Relaxed structures: CaBe2Ge2

In CaBe2Ge2, one Ca atom in 8 was replaced by Zr or Hf. All runs used one cell of 40 atoms, in which the atoms and the lattice relaxed.

Zr substituting for Ca in CaBe2Ge2 (P4/nmm), 1 in 8, relaxed in PBE (GPAW):
{"group": "I4mm", "cell": {"a": 8.07, "c": 19.577}, "sites": [["Be", "2a", 0, 0, 0.063], ["Be", "2a", 0, 0, 0.5706], ["Be", "4b", 0, 0.5, 0.0658], ["Be", "8c", 0.2463, 0.2463, 0.4328], ["Be", "8d", 0, 0.2422, 0.2495], ["Be", "8d", 0, 0.2588, 0.7515], ["Ca", "2a", 0, 0, 0.8716], ["Ca", "4b", 0, 0.5, 0.3734], ["Ca", "8c", 0.2497, 0.2497, 0.1265], ["Ge", "2a", 0, 0, 0.1799], ["Ge", "2a", 0, 0, 0.6899], ["Ge", "4b", 0, 0.5, 0.1833], ["Ge", "8c", 0.2441, 0.2441, 0.3172], ["Ge", "8d", 0, 0.2446, 0.4999], ["Ge", "8d", 0, 0.2524, 0.9979], ["Zr", "2a", 0, 0, 0.3789]]}

Hf substituting for Ca in CaBe2Ge2 (P4/nmm), 1 in 8, relaxed in PBE (GPAW):
{"group": "I4mm", "cell": {"a": 8.068, "c": 19.566}, "sites": [["Be", "2a", 0, 0, 0.0626], ["Be", "2a", 0, 0, 0.5711], ["Be", "4b", 0, 0.5, 0.0657], ["Be", "8c", 0.2454, 0.2454, 0.4329], ["Be", "8d", 0, 0.2419, 0.2493], ["Be", "8d", 0, 0.2599, 0.7516], ["Ca", "2a", 0, 0, 0.8716], ["Ca", "4b", 0, 0.5, 0.3737], ["Ca", "8c", 0.2497, 0.2497, 0.1265], ["Ge", "2a", 0, 0, 0.1795], ["Ge", "2a", 0, 0, 0.6906], ["Ge", "4b", 0, 0.5, 0.1832], ["Ge", "8c", 0.2432, 0.2432, 0.3174], ["Ge", "8d", 0, 0.2441, 0.5], ["Ge", "8d", 0, 0.2525, 0.9977], ["Hf", "2a", 0, 0, 0.3783]]}
